Relaxed structures: Sn4Ge4Te9S3

A uniaxial stress strained Sn4Ge4Te9S3 along [100]. Positive strain is tensile. Indices refer to the conventional cell of the ordered crystal (P1). The atoms and the rest of the lattice relaxed, so that the only stress is the imposed one.

Sn4Ge4Te9S3 (P1), -1.5% uniaxial strain along [100], relaxed in rVV10:
20
Lattice="-7.6545 0.0137 -0.0079 0.1041 0.0158 10.7304 1.8861 7.8371 0.0106" pbc="T T T"
S -0.912 3.194 0.004
Sn 0.301 5.613 0.904
Te -7.361 0.413 1.842
Te -3.208 1.416 1.982
Ge -4.22 3.911 1.984
Ge -5.166 0.019 3.191
Te -2.31 5.325 3.225
Te -6.332 4.286 3.466
Sn -0.523 1.8 4.445
S -5.715 0.731 5.304
Te -0.028 6.949 5.255
Sn -4.915 6.154 6.371
Te 0.732 3.578 7.254
Te -3.393 2.584 7.465
Ge -2.487 0.056 7.643
Ge -1.434 3.97 8.676
Te 1.679 7.499 8.879
Te -2.458 6.471 8.966
Sn -5.981 2.22 9.803
S -4.796 4.641 10.66

Sn4Ge4Te9S3 (P1), -3% uniaxial strain along [100], relaxed in rVV10:
20
Lattice="-7.538 0.0339 -0.0169 0.1154 0.0138 10.7819 1.8367 7.8802 0.0115" pbc="T T T"
Sn 0.26 5.637 0.907
Te -7.273 0.432 1.85
Te -3.151 1.448 1.979
Ge -4.166 3.943 1.983
Ge -5.083 0.032 3.202
Te -2.286 5.375 3.242
Te -6.278 4.323 3.46
Sn -0.542 1.791 4.465
S -5.607 0.755 5.314
Te -0.05 6.972 5.302
Sn -4.815 6.216 6.403
Te 0.746 3.605 7.298
Te -3.341 2.594 7.47
Ge -2.439 0.063 7.68
Ge -1.419 4.002 8.716
Te 1.677 7.544 8.913
Te -2.427 6.51 9.032
Sn -5.866 2.262 9.833
S -4.704 4.68 10.708
S -0.816 3.228 10.774

Sn4Ge4Te9S3 (P1), -4.5% uniaxial strain along [100], relaxed in rVV10:
20
Lattice="-7.4216 0.0623 -0.0286 0.1307 0.0104 10.8486 1.7782 7.927 0.012" pbc="T T T"
Sn 0.214 5.665 0.909
Te -7.186 0.459 1.857
Te -3.101 1.488 1.977
Ge -4.125 3.983 1.985
Ge -5.004 0.052 3.215
Te -2.275 5.437 3.258
Te -6.238 4.369 3.454
Sn -0.562 1.776 4.49
S -5.501 0.789 5.324
Te -0.078 6.992 5.363
Sn -4.719 6.288 6.442
Te 0.765 3.633 7.353
Te -3.282 2.604 7.488
Ge -2.382 0.071 7.73
Ge -1.399 4.038 8.767
Te 1.675 7.593 8.957
Te -2.393 6.552 9.114
Sn -5.749 2.314 9.875
S -0.822 3.249 10.824
S -4.613 4.729 10.775

Sn4Ge4Te9S3 (P1), -4.5% uniaxial strain along [100], other dimensions held, relaxed in rVV10:
20
Lattice="-7.4216 -0.0002 -0.0001 0.0904 0.0159 10.6923 1.842 7.7972 0.0087" pbc="T T T"
Sn 0.25 5.578 0.922
Te -7.149 0.38 1.843
Te -3.079 1.348 1.925
Ge -4.059 3.841 1.957
Ge -3.143 7.768 3.218
Te -2.205 5.235 3.27
Te -6.134 4.225 3.465
Sn -0.573 1.79 4.412
S -5.508 0.732 5.304
Te -0.035 6.888 5.261
Sn -4.688 6.12 6.39
Te 0.713 3.589 7.225
Te -3.323 2.612 7.326
Ge -2.452 0.093 7.614
Ge -1.438 3.986 8.647
Te 1.648 7.482 8.85
Te -2.4 6.491 9.028
Sn -5.767 2.2 9.742
S -4.624 4.616 10.615
S -0.836 3.169 10.685
